Relaxed structures: Ta2TiC3

The amount of N in Ta2TiC3 was varied, by putting it in place of one C atom (site 2 of 4) in cells of 48, 24 and 12 atoms. In each cell the atoms and the lattice relaxed.

Ta2TiC3 (Pmmm), relaxed in rev-vdW-DF2 (VASP):
{"group": "Pmmm", "cell": {"a": 3.129, "b": 4.426, "c": 9.371}, "sites": [["C", "1d", 0.5, 0, 0.5], ["C", "1e", 0, 0.5, 0], ["C", "2r", 0, 0.5, 0.334], ["C", "2s", 0.5, 0, 0.1701], ["Ta", "1a", 0, 0, 0], ["Ta", "1h", 0.5, 0.5, 0.5], ["Ta", "2t", 0.5, 0.5, 0.1698], ["Ti", "2q", 0, 0, 0.3347]]}

Ta2TiC3 (Pmmm), relaxed in MS-PBEl (VASP):
{"group": "Pmmm", "cell": {"a": 3.128, "b": 4.426, "c": 9.372}, "sites": [["C", "1d", 0.5, 0, 0.5], ["C", "1e", 0, 0.5, 0], ["C", "2r", 0, 0.5, 0.3339], ["C", "2s", 0.5, 0, 0.17], ["Ta", "1a", 0, 0, 0], ["Ta", "1h", 0.5, 0.5, 0.5], ["Ta", "2t", 0.5, 0.5, 0.1692], ["Ti", "2q", 0, 0, 0.3346]]}

Ta2TiC3 (Pmmm), relaxed in HSE06 (our DFT code):
{"group": "Pmmm", "cell": {"a": 3.117, "b": 4.407, "c": 9.341}, "sites": [["C", "1d", 0.5, 0, 0.5], ["C", "1e", 0, 0.5, 0], ["C", "2r", 0, 0.5, 0.3339], ["C", "2s", 0.5, 0, 0.1707], ["Ta", "1a", 0, 0, 0], ["Ta", "1h", 0.5, 0.5, 0.5], ["Ta", "2t", 0.5, 0.5, 0.1697], ["Ti", "2q", 0, 0, 0.3342]]}

Ta2TiC3 (Pmmm), relaxed in LDA (SIESTA):
{"group": "Pmmm", "cell": {"a": 3.092, "b": 4.375, "c": 9.26}, "sites": [["C", "1d", 0.5, 0, 0.5], ["C", "1e", 0, 0.5, 0], ["C", "2r", 0, 0.5, 0.334], ["C", "2s", 0.5, 0, 0.17], ["Ta", "1a", 0, 0, 0], ["Ta", "1h", 0.5, 0.5, 0.5], ["Ta", "2t", 0.5, 0.5, 0.1695], ["Ti", "2q", 0, 0, 0.3346]]}

N substituting for C (site 2 of 4) in Ta2TiC3 (Pmmm), 4.17% N, relaxed in r2SCAN (our DFT code):
{"group": "Fmm2", "cell": {"a": 8.83, "b": 12.509, "c": 18.765}, "sites": [["C", "4a", 0, 0, 0.0395], ["C", "4a", 0, 0, 0.21], ["C", "4a", 0, 0, 0.3758], ["C", "4a", 0, 0, 0.7095], ["C", "4a", 0, 0, 0.8746], ["C", "8c", 0, 0.2489, 0.5402], ["C", "8c", 0, 0.2494, 0.3754], ["C", "8c", 0, 0.2495, 0.7096], ["C", "16e", 0.2488, 0.1246, 0.4581], ["C", "16e", 0.2488, 0.1245, 0.6248], ["C", "16e", 0.2499, 0.1249, 0.2919], ["N", "4a", 0, 0, 0.5414], ["Ta", "8b", 0.25, 0.25, 0.04], ["Ta", "8b", 0.25, 0.25, 0.2099], ["Ta", "8b", 0.25, 0.25, 0.3749], ["Ta", "8c", 0, 0.1248, 0.1251], ["Ta", "8c", 0, 0.127, 0.6262], ["Ta", "8d", 0.2415, 0, 0.0399], ["Ta", "8d", 0.2489, 0, 0.3752], ["Ta", "8d", 0.2489, 0, 0.7099], ["Ti", "8c", 0, 0.125, 0.9573], ["Ti", "8c", 0, 0.1251, 0.7928], ["Ti", "8c", 0, 0.1255, 0.2916], ["Ti", "8c", 0, 0.1267, 0.4566]]}

N substituting for C (site 2 of 4) in Ta2TiC3 (Pmmm), 4.17% N, relaxed in PBEsol (our DFT code):
{"group": "Fmm2", "cell": {"a": 8.777, "b": 12.439, "c": 18.656}, "sites": [["C", "4a", 0, 0, 0.0395], ["C", "4a", 0, 0, 0.2103], ["C", "4a", 0, 0, 0.3756], ["C", "4a", 0, 0, 0.7099], ["C", "4a", 0, 0, 0.8747], ["C", "8c", 0, 0.2491, 0.5399], ["C", "8c", 0, 0.2495, 0.3753], ["C", "8c", 0, 0.2496, 0.7099], ["C", "16e", 0.249, 0.1247, 0.4581], ["C", "16e", 0.2491, 0.1246, 0.6249], ["C", "16e", 0.25, 0.1249, 0.292], ["N", "4a", 0, 0, 0.5407], ["Ta", "8b", 0.25, 0.25, 0.0401], ["Ta", "8b", 0.25, 0.25, 0.2099], ["Ta", "8b", 0.25, 0.25, 0.375], ["Ta", "8c", 0, 0.1249, 0.1251], ["Ta", "8c", 0, 0.1266, 0.626], ["Ta", "8d", 0.2434, 0, 0.04], ["Ta", "8d", 0.2494, 0, 0.3751], ["Ta", "8d", 0.2495, 0, 0.7099], ["Ti", "8c", 0, 0.1251, 0.9573], ["Ti", "8c", 0, 0.1252, 0.7927], ["Ti", "8c", 0, 0.1255, 0.2919], ["Ti", "8c", 0, 0.1263, 0.4568]]}

N substituting for C (site 2 of 4) in Ta2TiC3 (Pmmm), 4.17% N, relaxed in HSE06 (our DFT code):
{"group": "Fmm2", "cell": {"a": 8.802, "b": 12.456, "c": 18.693}, "sites": [["C", "4a", 0, 0, 0.039], ["C", "4a", 0, 0, 0.2104], ["C", "4a", 0, 0, 0.3758], ["C", "4a", 0, 0, 0.7101], ["C", "4a", 0, 0, 0.8746], ["C", "8c", 0, 0.2489, 0.5397], ["C", "8c", 0, 0.2494, 0.3754], ["C", "8c", 0, 0.2496, 0.7102], ["C", "16e", 0.2487, 0.1246, 0.4581], ["C", "16e", 0.2489, 0.1246, 0.6249], ["C", "16e", 0.2499, 0.1249, 0.2919], ["N", "4a", 0, 0, 0.5408], ["Ta", "8b", 0.25, 0.25, 0.0401], ["Ta", "8b", 0.25, 0.25, 0.2098], ["Ta", "8b", 0.25, 0.25, 0.3749], ["Ta", "8c", 0, 0.1246, 0.125], ["Ta", "8c", 0, 0.1269, 0.6263], ["Ta", "8d", 0.2415, 0, 0.04], ["Ta", "8d", 0.248, 0, 0.7098], ["Ta", "8d", 0.2483, 0, 0.3752], ["Ti", "8c", 0, 0.1249, 0.9574], ["Ti", "8c", 0, 0.125, 0.7927], ["Ti", "8c", 0, 0.1256, 0.2914], ["Ti", "8c", 0, 0.1267, 0.4567]]}

N substituting for C (site 2 of 4) in Ta2TiC3 (Pmmm), 8.33% N, relaxed in r2SCAN (our DFT code):
24
Lattice="-3.1248 4.4174 0 -3.1248 -4.4174 0 3.1248 0 9.372" pbc="T T T"
Ta -6.236 0 0.022
Ta -3.139 0 0.022
Ta -1.562 -2.187 1.587
C -4.687 0 1.581
C -1.562 0 1.589
Ta -1.562 2.187 1.587
C -3.125 -2.209 3.129
Ti -3.128 0 3.133
Ti 0.003 0 3.133
C -3.125 2.209 3.129
Ta -1.562 -2.222 4.69
C -1.562 0 4.696
C 1.562 0 4.695
Ta -1.562 2.222 4.69
C 0 -2.209 6.246
Ti -3.115 0 6.21
Ti -0.01 0 6.21
C 0 2.209 6.246
Ta -1.562 -2.128 7.78
C -1.562 0 7.774
N 1.562 0 7.801
Ta -1.562 2.128 7.78
C 0 -2.209 9.367
C 0 2.209 9.367

N substituting for C (site 2 of 4) in Ta2TiC3 (Pmmm), 8.33% N, relaxed in PBEsol (our DFT code):
24
Lattice="-3.1069 4.3907 0 -3.1069 -4.3907 0 3.1069 0 9.3179" pbc="T T T"
Ta -6.202 0 0.017
Ta -3.119 0 0.017
Ta -1.553 -2.185 1.576
C -4.66 0 1.579
C -1.553 0 1.584
Ta -1.553 2.185 1.576
C -3.107 -2.195 3.112
Ti -3.11 0 3.117
Ti 0.003 0 3.117
C -3.107 2.195 3.112
Ta -1.553 -2.202 4.662
C -1.553 0 4.666
C 1.553 0 4.667
Ta -1.553 2.202 4.662
C 0 -2.195 6.209
Ti -3.1 0 6.181
Ti -0.007 0 6.181
C 0 2.195 6.209
Ta -1.553 -2.135 7.737
C -1.553 0 7.726
N 1.553 0 7.744
Ta -1.553 2.135 7.737
C 0 -2.195 9.314
C 0 2.195 9.314

N substituting for C (site 2 of 4) in Ta2TiC3 (Pmmm), 8.33% N, relaxed in HSE06 (our DFT code):
24
Lattice="-3.1121 4.403 0 -3.1121 -4.403 0 3.1121 0 9.3364" pbc="T T T"
Ta -6.211 0 0.022
Ta -3.126 0 0.022
Ta -1.556 -2.167 1.579
C -4.668 0 1.581
C -1.556 0 1.595
Ta -1.556 2.167 1.579
C -3.112 -2.202 3.116
Ti -3.115 0 3.119
Ti 0.003 0 3.119
C -3.112 2.202 3.116
Ta -1.556 -2.222 4.673
C -1.556 0 4.68
C 1.556 0 4.676
Ta -1.556 2.222 4.673
C 0 -2.202 6.222
Ti -3.102 0 6.187
Ti -0.01 0 6.187
C 0 2.202 6.222
C -1.556 0 7.736
Ta -1.556 -2.115 7.751
N 1.556 0 7.763
Ta -1.556 2.115 7.751
C 0 -2.202 9.332
C 0 2.202 9.332

N substituting for C (site 2 of 4) in Ta2TiC3 (Pmmm), 16.7% N, relaxed in r2SCAN (our DFT code):
12
Lattice="3.1205 0 0 0 4.3997 0 0 0 9.3785" pbc="T T T"
Ta 0 0 0.051
C 1.56 0 1.59
Ta 1.56 2.2 1.58
Ti 0 0 3.134
C 0 2.2 3.13
C 1.56 0 4.699
Ta 1.56 2.2 4.697
Ti 0 0 6.186
C 0 2.2 6.255
N 1.56 0 7.794
Ta 1.56 2.2 7.785
C 0 2.2 9.368

N substituting for C (site 2 of 4) in Ta2TiC3 (Pmmm), 16.7% N, relaxed in PBEsol (our DFT code):
12
Lattice="3.1028 0 0 0 4.3761 0 0 0 9.3215" pbc="T T T"
Ta 0 0 0.037
C 1.551 0 1.585
Ta 1.551 2.188 1.573
Ti 0 0 3.12
C 0 2.188 3.112
C 1.551 0 4.669
Ta 1.551 2.188 4.666
Ti 0 0 6.161
C 0 2.188 6.214
N 1.551 0 7.739
Ta 1.551 2.188 7.74
C 0 2.188 9.315

N substituting for C (site 2 of 4) in Ta2TiC3 (Pmmm), 16.7% N, relaxed in rev-vdW-DF2 (VASP):
12
Lattice="3.1214 0 0 0 4.4023 0 0 0 9.3779" pbc="T T T"
Ta 0 0 0.042
C 1.561 0 1.594
Ta 1.561 2.201 1.583
Ti 0 0 3.138
C 0 2.201 3.13
C 1.561 0 4.697
Ta 1.561 2.201 4.695
Ti 0 0 6.193
C 0 2.201 6.252
N 1.561 0 7.788
Ta 1.561 2.201 7.785
C 0 2.201 9.371

N substituting for C (site 2 of 4) in Ta2TiC3 (Pmmm), 16.7% N, relaxed in MS-PBEl (VASP):
12
Lattice="3.1201 0 0 0 4.4011 0 0 0 9.3812" pbc="T T T"
Ta 0 0 0.049
C 1.56 0 1.594
Ta 1.56 2.201 1.576
Ti 0 0 3.138
C 0 2.201 3.129
C 1.56 0 4.697
Ta 1.56 2.201 4.698
Ti 0 0 6.198
C 0 2.201 6.257
N 1.56 0 7.788
Ta 1.56 2.201 7.791
C 0 2.201 9.372

N substituting for C (site 2 of 4) in Ta2TiC3 (Pmmm), 16.7% N, relaxed in HSE06 (our DFT code):
12
Lattice="3.109 0 0 0 4.3813 0 0 0 9.3461" pbc="T T T"
Ta 0 0 0.052
C 1.554 0 1.597
Ta 1.554 2.191 1.574
Ti 0 0 3.119
C 0 2.191 3.119
C 1.554 0 4.683
Ta 1.554 2.191 4.683
Ti 0 0 6.163
C 0 2.191 6.233
N 1.554 0 7.761
Ta 1.554 2.191 7.758
C 0 2.191 9.337

N substituting for C (site 2 of 4) in Ta2TiC3 (Pmmm), 16.7% N, relaxed in LDA (SIESTA):
12
Lattice="3.0833 0 0 0 4.3512 0 0 0 9.2652" pbc="T T T"
Ta 0 0 0.036
C 1.542 0 1.574
Ta 1.542 2.176 1.562
Ti 0 0 3.101
C 0 2.176 3.093
C 1.542 0 4.64
Ta 1.542 2.176 4.638
Ti 0 0 6.127
C 0 2.176 6.177
N 1.542 0 7.692
Ta 1.542 2.176 7.693
C 0 2.176 9.258
